Relaxed structures: RuPdGe2

Biaxial strain was applied to RuPdGe2 in the (001) plane. Positive strain is tensile. The atoms and the rest of the lattice relaxed, so that the only stress is the imposed one.

RuPdGe2 (P21), -2.4% biaxial strain in the (001) plane, relaxed in PBE (VASP):
{"group": "P2_1", "cell": {"a": 4.774, "b": 4.825, "c": 5.217, "beta": 92.0}, "sites": [["Ge", "2a", 0.166, 0.6463, 0.5653], ["Ge", "2a", 0.349, 0.347, 0.0801], ["Pd", "2a", 0.1393, 0.8763, 0.1147], ["Ru", "2a", 0.3548, 0.1304, 0.6292]]}

RuPdGe2 (P21), -1.2% biaxial strain in the (001) plane, relaxed in PBE (VASP):
{"group": "P2_1", "cell": {"a": 4.832, "b": 4.884, "c": 5.103, "beta": 91.81}, "sites": [["Ge", "2a", 0.1649, 0.6517, 0.569], ["Ge", "2a", 0.35, 0.3412, 0.0871], ["Pd", "2a", 0.1364, 0.8731, 0.1104], ["Ru", "2a", 0.3558, 0.134, 0.6265]]}

RuPdGe2 (P21), +1.2% biaxial strain in the (001) plane, relaxed in PBE (VASP):
{"group": "P2_1", "cell": {"a": 4.92, "b": 5.003, "c": 4.95, "beta": 91.15}, "sites": [["Ge", "2a", 0.0966, 0.169, 0.3536], ["Ge", "2a", 0.4246, 0.3388, 0.8361], ["Pd", "2a", 0.1061, 0.629, 0.127], ["Ru", "2a", 0.3762, 0.8632, 0.639]]}

RuPdGe2 (P21), +2.4% biaxial strain in the (001) plane, relaxed in PBE (VASP):
{"group": "P2_1", "cell": {"a": 4.862, "b": 5.062, "c": 5.009, "beta": 90.58}, "sites": [["Ge", "2a", 0.098, 0.1742, 0.356], ["Ge", "2a", 0.4225, 0.3338, 0.8349], ["Pd", "2a", 0.109, 0.6247, 0.1183], ["Ru", "2a", 0.3749, 0.8673, 0.633]]}

RuPdGe2 (P21), +2.4% biaxial strain in the (001) plane, other dimensions held, relaxed in PBE (VASP):
{"group": "P2_1", "cell": {"a": 4.998, "b": 5.062, "c": 5.009, "beta": 91.56}, "sites": [["Ge", "2a", 0.0887, 0.1722, 0.3554], ["Ge", "2a", 0.4279, 0.3382, 0.8302], ["Pd", "2a", 0.1193, 0.6147, 0.116], ["Ru", "2a", 0.3692, 0.8748, 0.6301]]}
